Computed properties of YAg2Ga2 (I4/mmm)

YAg2Ga2 was derived from YAg2Si2 (I4/mmm) by replacing Si by Ga.

How was it computed?
We optimised the atoms and lattice with plane-wave r2SCAN in our DFT code, keeping the symmetry. For comparison we relaxed it with the hybrid HSE06 (our DFT code), PBEsol (our DFT code) and the machine-learned potential PET-MAD-S 1.6.

Computing times, on virtual CPUs of a shared AMD EPYC server
Method | k-points | One run
r2SCAN (our DFT code) | 9×9×9 | 41 s on 1 CPU
r2SCAN (VASP) | 9×9×9 | not given
PBEsol (our DFT code) | 9×9×9 | 34 s on 1 CPU
revTPSS (VASP) | 9×9×9 | not given
mBEEF (VASP) | 9×9×9 | not given
HSE06 (our DFT code) | 7×7×7 | 29 s on 4 CPUs
HSE12s (our DFT code) | 7×7×7 | 38 s on 4 CPUs
PET-MAD-S 1.6 | n/a | under 1 s on 1 CPU
One run is the wall time to compute the 5-atom cell from scratch, at fixed geometry with those k-points, plus any analysis of its bands, orbitals and charges, which differs between methods.

HSE06 tends to make a metal's bands too wide and its moments too large, so a GGA is often nearer to measurement. The density of states is a broadened average over interpolated bands, and can be 20% or more from the value at the Fermi level itself.

Where are the atoms?
data_YAg2Ga2
_symmetry_space_group_name_H-M 'I4/mmm'
_symmetry_Int_Tables_number 139
_cell_length_a 4.267
_cell_length_b 4.267
_cell_length_c 10.737
_cell_angle_alpha 90
_cell_angle_beta 90
_cell_angle_gamma 90
loop_
_atom_site_label
_atom_site_fract_x
_atom_site_fract_y
_atom_site_fract_z
Ga1 0 0 0.3888
Y1 0 0 0
Ag1 0 0.5 0.25

What does the calculation predict?
Property | Method and value
Formation energy (eV/atom) | r2SCAN gives −0.404, HSE06 gives −0.400, PBEsol gives −0.412, PET-MAD-S 1.6 gives −0.441
Volume per atom (Å³) | r2SCAN gives 19.55, HSE06 gives 19.83, PBEsol gives 19.04, PET-MAD-S 1.6 gives 19.34
Bulk modulus (GPa) | HSE06 gives 85, PBEsol gives 95, PET-MAD-S 1.6 gives 91
Density of states at E_F (states/eV per atom) | r2SCAN gives 0.48, HSE06 gives 0.41, PBEsol gives 0.52
Shear modulus (GPa) | HSE06 gives 28, PBEsol gives 29, PET-MAD-S 1.6 gives 26
Debye temperature from elasticity (K) | HSE06 gives 238, PBEsol gives 243, PET-MAD-S 1.6 gives 232

It has no band gap in r2SCAN. It has none in HSE06 or HSE12s either.

What is known of its stability?
At 0 K, r2SCAN finds no imaginary vibration at the zone centre.